Crystal record: Ag6BiAsO8 (R3)

This crystal was derived from Ag3AsO4 (R3c) by replacing 50% of the As by Bi in an ordered pattern.

We optimised the atoms and lattice with plane-wave r2SCAN in VASP, keeping the symmetry. For comparison we relaxed it with PBEsol (VASP).

Computing times, on virtual CPUs of a shared Intel Xeon server
Method | k-points | One run
r2SCAN (VASP) | 5×5×5 | 4.5 min on 2 CPUs
PBEsol (VASP) | 5×5×5 | 4.6 min on 1 CPU
r2SCAN+D4 (VASP) | 5×5×5 | 5.6 min on 2 CPUs
HSE06 (VASP) | 3×3×3 | 11 min on 16 CPUs
HSEsol (VASP) | 3×3×3 | 9.7 min on 16 CPUs
One run is the wall time to compute the 16-atom cell from scratch, at fixed geometry with those k-points, plus any analysis of its bands, orbitals and charges, which differs between methods.

The density of states is a broadened average over interpolated bands, and can be 20% or more from the value at the Fermi level itself.

The crystal is trigonal (R3). Its primitive cell in extended XYZ format, in Å:
16
Lattice="4.1124 2.3743 -3.913 0 -4.7486 -3.913 -4.1124 2.3743 -3.913" pbc="T T T"
O 0 0 -5.663
O 0 0 -10.226
O 1.506 1.019 -1.996
O 0.129 -1.814 -1.996
O -1.636 0.795 -1.996
O -1.297 1.021 -7.999
O -0.235 -1.634 -7.999
O 1.533 0.613 -7.999
Bi 0 0 -3.105
As 0 0 -8.527
Ag -3.104 0.771 -3.855
Ag 2.22 2.303 -3.855
Ag 0.884 -3.074 -3.855
Ag -1.008 -1.854 -5.816
Ag 2.11 0.054 -5.816
Ag -1.102 1.8 -5.816

At 0 K, PBEsol finds almost no stiffness against one strain.

Property | r2SCAN | PBEsol
Formation energy (eV/atom) | −0.569 | −0.487
Volume per atom (Å³) | 14.33 | 14.13
Bulk modulus (GPa) | 74 | n/a
Density of states within 0.4 eV of E_F (states/eV per atom) | 0.41 | 0.51
Shear modulus (GPa) | 8 | n/a
Debye temperature from elasticity (K) | 146 | n/a

It has no band gap in r2SCAN, and the states at the Fermi level are mainly Ag d and O p. The machine-learned potential MACE-MPA-0 has no result, as it relaxes the crystal to another structure.